Relaxed structures: K2Sb4S7

One point defect at a time was put into K2Sb4S7: S vacancy (site 1 of 4); Sb-on-K antisite. The perfect cell has 26 atoms. Its lattice was held, and the atoms relaxed.

K2Sb4S7 (C2/c), relaxed in r2SCAN (VASP):
{"group": "C2/c", "cell": {"a": 10.208, "b": 8.063, "c": 17.735, "beta": 94.7}, "sites": [["K", "8f", 0.1681, 0.3857, 0.7039], ["S", "4e", 0, 0.0022, 0.75], ["S", "8f", 0.025, 0.2979, 0.5385], ["S", "8f", 0.1116, 0.3768, 0.3432], ["S", "8f", 0.2281, 0.2504, 0.1295], ["Sb", "8f", 0.0093, 0.1291, 0.1197], ["Sb", "8f", 0.1687, 0.4731, 0.9657]]}

K2Sb4S7 (C2/c), relaxed in PBEsol (VASP):
{"group": "C2/c", "cell": {"a": 10.037, "b": 7.879, "c": 17.513, "beta": 95.77}, "sites": [["K", "8f", 0.1669, 0.3809, 0.706], ["S", "4e", 0, 0.0045, 0.75], ["S", "8f", 0.0262, 0.2917, 0.5386], ["S", "8f", 0.1151, 0.3789, 0.3449], ["S", "8f", 0.2279, 0.2559, 0.1256], ["Sb", "8f", 0.0048, 0.1256, 0.1162], ["Sb", "8f", 0.1739, 0.471, 0.971]]}

K2Sb4S7 (C2/c), relaxed in rev-vdW-DF2 (CP2K):
{"group": "C2/c", "cell": {"a": 10.205, "b": 7.94, "c": 17.713, "beta": 96.18}, "sites": [["K", "8f", 0.1644, 0.3851, 0.7062], ["S", "4e", 0, 0.0217, 0.75], ["S", "8f", 0.0285, 0.2915, 0.5415], ["S", "8f", 0.1179, 0.3735, 0.3432], ["S", "8f", 0.2251, 0.2545, 0.1286], ["Sb", "8f", 0.0029, 0.1191, 0.1175], ["Sb", "8f", 0.173, 0.4709, 0.9698]]}

A neutral S vacancy (site 1 of 4) in K2Sb4S7 (C2/c), 26-atom cell, relaxed in r2SCAN (VASP):
25
Lattice="5.1039 -4.0317 -0.0304 5.1039 4.0317 -0.0304 -1.3469 0 17.6836" pbc="T T T"
Sb 3.189 0.402 0.553
S 5.214 1.782 0.756
Sb 4.981 -2.847 2.003
S 7.205 -1.896 2.242
S 3.68 -0.886 2.692
K 6.536 0.984 3.577
S 9.811 0.03 4.239
K 2.988 0.923 5.203
S 5.784 -1.02 5.987
S 2.269 -2.012 6.544
Sb 4.481 -3.018 6.603
Sb 6.222 0.135 8.182
S 4.234 1.517 8.154
S 4.724 -1.748 9.476
Sb 2.745 -0.343 9.48
Sb 4.455 2.861 11.005
S 6.664 1.833 11.127
S 3.201 0.833 11.667
K 5.934 -1.121 12.456
S 4.234 3.851 13.291
K 2.164 -0.963 14.058
S 1.68 2.039 15.469
Sb 3.939 2.803 15.689
S 3.52 -1.348 16.86
Sb 5.303 0.272 16.855

A neutral S vacancy (site 1 of 4) in K2Sb4S7 (C2/c), 26-atom cell, relaxed in PBEsol (VASP):
25
Lattice="5.018 -3.9396 -0.0778 5.018 3.9396 -0.0778 -1.49 0 17.4498" pbc="T T T"
Sb 3.085 0.396 0.43
S 5.13 1.759 0.706
Sb 4.836 -2.811 1.862
S 7.061 -1.803 2.052
S 3.561 -0.855 2.599
K 6.386 0.994 3.505
S 9.607 0.016 4.096
K 2.902 0.957 5.056
S 5.652 -0.969 5.881
Sb 4.379 -2.968 6.534
S 2.161 -1.915 6.505
S 4.072 1.549 8.002
Sb 6.081 0.165 8.098
Sb 2.559 -0.332 9.228
S 4.553 -1.749 9.298
S 6.438 1.763 10.832
Sb 4.226 2.839 10.765
S 2.997 0.809 11.451
K 5.688 -1.118 12.251
S 4.049 3.782 13.089
K 2.021 -1.018 13.794
S 1.51 2.008 15.299
Sb 3.818 2.732 15.522
S 3.294 -1.405 16.591
Sb 5.142 0.167 16.654

A neutral S vacancy (site 1 of 4) in K2Sb4S7 (C2/c), 26-atom cell, relaxed in rev-vdW-DF2 (CP2K):
25
Lattice="5.1015 -3.9701 -0.0964 5.1015 3.9701 -0.0964 -1.5752 0 17.6429" pbc="T T T"
Sb 3.178 0.388 0.468
S 5.27 1.758 0.708
Sb 4.899 -2.906 1.891
S 7.153 -1.862 2.113
S 3.613 -0.911 2.656
K 6.467 0.967 3.522
S 4.646 3.846 4.219
K 2.964 0.932 5.111
S 5.758 -1.013 5.902
S 2.21 -1.935 6.519
Sb 4.454 -3.038 6.581
S 4.091 1.583 8.024
Sb 6.143 0.184 8.147
Sb 2.57 -0.309 9.347
S 4.604 -1.742 9.444
Sb 4.213 2.947 10.879
S 6.45 1.816 10.97
S 2.96 0.889 11.603
K 5.69 -1.047 12.367
S -1.037 0.016 13.302
K 2 -0.993 13.928
S 1.508 2.003 15.37
Sb 3.832 2.791 15.625
S 3.298 -1.47 16.717
Sb 5.187 0.123 16.754

A neutral Sb-on-K antisite in K2Sb4S7 (C2/c), 26-atom cell, relaxed in r2SCAN (VASP):
26
Lattice="5.1039 -4.0317 -0.0304 5.1039 4.0317 -0.0304 -1.3469 0 17.6836" pbc="T T T"
Sb 3.358 0.207 0.596
S 5.325 1.6 0.697
Sb 5.045 -2.974 2.023
S 7.269 -2.033 2.238
S 3.776 -1.007 2.768
K 6.586 0.913 3.566
S 4.76 3.996 4.399
K 3.034 0.956 5.182
S 5.825 -0.969 6.024
S 2.344 -1.943 6.541
Sb 4.551 -2.992 6.623
S 4.187 1.61 8.127
Sb 6.337 0.24 8.183
Sb 2.687 0.047 9.31
S 4.877 -1.508 9.647
S 6.27 1.782 11.071
Sb 3.831 3.106 11.191
S 2.964 0.863 11.664
Sb 5.819 -0.474 11.778
S -0.926 0.024 13.462
K 2.444 -1.157 14.004
S 5.071 0.907 14.879
S 1.624 1.948 15.439
Sb 3.858 2.898 15.681
S 3.581 -1.699 17.033
Sb 5.588 -0.31 17.001

A neutral Sb-on-K antisite in K2Sb4S7 (C2/c), 26-atom cell, relaxed in PBEsol (VASP):
26
Lattice="5.018 -3.9396 -0.0778 5.018 3.9396 -0.0778 -1.49 0 17.4498" pbc="T T T"
Sb 3.254 0.222 0.461
S 5.255 1.604 0.611
Sb 4.919 -2.927 1.908
S 7.15 -1.936 2.076
S 3.667 -0.957 2.665
K 6.426 0.945 3.507
S 4.627 3.89 4.312
K 2.938 0.964 5.072
S 5.677 -0.932 5.915
Sb 4.458 -2.958 6.575
S 2.24 -1.851 6.563
S 4.001 1.595 8.006
Sb 6.17 0.23 8.12
Sb 2.495 -0.038 9.121
S 4.684 -1.576 9.476
S 6.108 1.737 10.805
Sb 3.673 3.06 10.881
S 2.861 0.825 11.48
Sb 5.6 -0.502 11.61
S -1.03 0.078 13.227
K 2.24 -1.123 13.78
S 4.858 0.857 14.594
S 1.436 1.868 15.212
Sb 3.67 2.869 15.404
S 3.345 -1.712 16.751
Sb 5.359 -0.293 16.772

A neutral Sb-on-K antisite in K2Sb4S7 (C2/c), 26-atom cell, relaxed in rev-vdW-DF2 (CP2K):
26
Lattice="5.1015 -3.9701 -0.0964 5.1015 3.9701 -0.0964 -1.5752 0 17.6429" pbc="T T T"
Sb 3.327 0.233 0.475
S 5.362 1.634 0.648
Sb 4.971 -3.007 1.93
S 7.222 -1.967 2.128
S 3.684 -1.006 2.7
K 6.494 0.914 3.518
S 4.679 3.785 4.333
K 2.981 0.928 5.117
S 5.757 -0.986 5.924
Sb 4.508 -3.04 6.608
S 2.26 -1.9 6.561
S 4.001 1.615 8.052
Sb 6.217 0.216 8.161
Sb 2.466 -0.019 9.215
S 4.718 -1.616 9.586
S 6.157 1.751 10.982
Sb 3.737 3.132 11.018
S 2.821 0.874 11.609
Sb 5.624 -0.54 11.783
S 4.103 -3.753 13.284
K 2.237 -1.067 13.923
S 4.929 0.924 14.714
S 1.464 1.941 15.283
Sb 3.727 2.973 15.542
S 3.326 -1.721 16.856
Sb 5.389 -0.297 16.901
